Relaxed structures: Hf2N2S

In Hf2N2S, every Hf atom was replaced by Zr or Sn. Each began in the structure of Hf2N2S, and the atoms and the lattice relaxed within its symmetry.

Hf2N2S (P63/mmc), relaxed in PBE (GPAW):
{"group": "P6_3/mmc", "cell": {"a": 3.604, "c": 12.82}, "sites": [["Hf", "4f", "1/3", "2/3", 0.6024], ["N", "4f", "1/3", "2/3", 0.0682], ["S", "2b", 0, 0, 0.25]]}

Zr2N2S (P63/mmc), relaxed in PBE (GPAW) (doubtful):
{"group": "P6_3/mmc", "cell": {"a": 3.619, "c": 12.853}, "sites": [["N", "4f", "1/3", "2/3", 0.0679], ["S", "2b", 0, 0, 0.25], ["Zr", "4f", "1/3", "2/3", 0.6021]]}

Sn2N2S (P63/mmc), unstable to distortion according to a learned potential, relaxed in PBE (GPAW) (doubtful):
{"group": "P6_3/mmc", "cell": {"a": 3.591, "c": 13.746}, "sites": [["N", "4f", "1/3", "2/3", 0.0664], ["S", "2b", 0, 0, 0.25], ["Sn", "4f", "1/3", "2/3", 0.6062]]}
